ZnWO3 (C2/m)

ZnWO3 was modelled from ZnSnO3 (C2/m; itself made from Ga2O3 by substitution) by replacing Sn by W.

PBE: plane-wave DFT, gave the structure
r2SCAN: meta-GGA DFT, relaxed for itself

Computing times, on virtual CPUs of a shared Intel Xeon (Granite Rapids) server
Method | k-points | One run
PBE | 10×5×10 | 3.1 min on 1 CPU
r2SCAN | 10×5×10 | 2.6 min on 2 CPUs
One run is the wall time to compute the 10-atom cell from scratch, at fixed geometry with those k-points, plus any analysis of its bands, orbitals and charges, which differs between methods.

Spin-orbit coupling is left out of the properties listed below, though the crystal holds W.

Property | PBE | r2SCAN
Band gap (eV) | 0.13 | 0.14
Formation energy (eV/atom) | −1.606 | n/a
Volume per atom (Å³) | 11.67 | 11.29
Bulk modulus (GPa) | 156 | 173
Shear modulus (GPa) | 49 | 49
Debye temperature from elasticity (K) | 355 | 355
Highest phonon at Γ (cm⁻¹) | 733 | 773

The machine-learned potential MACE-MPA-0 has no result, as it relaxes the crystal to another structure.

At 0 K, PBE finds no imaginary vibration at the zone centre.

The crystal is monoclinic (C2/m). Its primitive cell in POSCAR format:
ZnWO3
1.0
0 2.8993 0
-1.7555 0 5.93
6.8554 -1.4497 -0.2272
O Zn W
6 2 2
Direct
0.4757 0.7301 0.9515
0.5243 0.2699 0.0485
0.837 0.4029 0.6741
0.163 0.5971 0.3259
0.1617 0.1185 0.3233
0.8383 0.8815 0.6767
0.9263 0.2023 0.8527
0.0737 0.7977 0.1473
0.3274 0.6455 0.6549
0.6726 0.3545 0.3451